ScPOTeSe2 (P1)

ScPOTeSe2 was derived from AlPSSe3 (P1) by replacing S by O, then replacing 33.3% of the Se by Te in an ordered pattern, then replacing Al by Sc.

How was it computed?
We optimised the atoms and lattice with plane-wave r2SCAN in our DFT code. For comparison we relaxed it with the hybrid HSE06 (our DFT code) and PBEsol (our DFT code).

Computing times, on virtual CPUs of a shared AMD EPYC server
Method | k-points | One run
r2SCAN (our DFT code) | 5×5×5 | 94 s on 1 CPU
PBEsol (our DFT code) | 5×5×5 | 62 s on 1 CPU
DD-RSH-CAM (VASP) | 3×3×3 | not given
HSE06 (our DFT code) | 3×3×3 | 59 s on 1 CPU
One run is the wall time to compute the 6-atom cell from scratch, at fixed geometry with those k-points, plus any analysis of its bands, orbitals and charges, which differs between methods. One run of DD-RSH-CAM (VASP) leaves out the run for its permittivity. Semilocal runs correct the energies, forces and stresses of HSE06 (our DFT code) for a coarse k-mesh, and a single run's time leaves them out.

The cell's proportions changed by 28% as it relaxed. Spin-orbit coupling is left out of the properties listed below, though the crystal holds Te. The formation energy's elemental references include orthorhombic P. The HSE06 k-mesh is coarse, which can put its gap about 0.05 eV off.

What does the calculation predict?
Property | r2SCAN | HSE06 | PBEsol
Band gap (eV) | 1.07 | 1.62 | 0.73
Formation energy (eV/atom) | −1.133 | −1.111 | −0.992
Volume per atom (Å³) | 26.44 | 26.52 | 25.07
Bulk modulus (GPa) | n/a | 24 | 23
Harmonic-mean electron mass (m_e) | 1.001 | 0.910 | 0.843
Harmonic-mean hole mass (m_e) | 0.79 | 0.75 | 0.71

In r2SCAN the gap is indirect; the valence edge is mainly Se p and Te p. TM in the program VASP has no result, as its relaxation didn't settle in 14 steps.

What is known of its stability?
At 0 K, r2SCAN finds no imaginary vibration at the zone centre.

Where are the atoms?
Triclinic, P1 (No. 1), with a = 5.052 Å, b = 6.112 Å, c = 6.276 Å, α = 107.9°, β = 112.4°, γ = 101.8°
Sc (0.034, 0.942, 0.966)
P (0.463, 0.235, 0.759)
O (0.199, 0.065, 0.768)
Te (0.391, 0.626, 0.770)
Se (0.900, 0.344, 0.102), (0.491, 0.045, 0.411)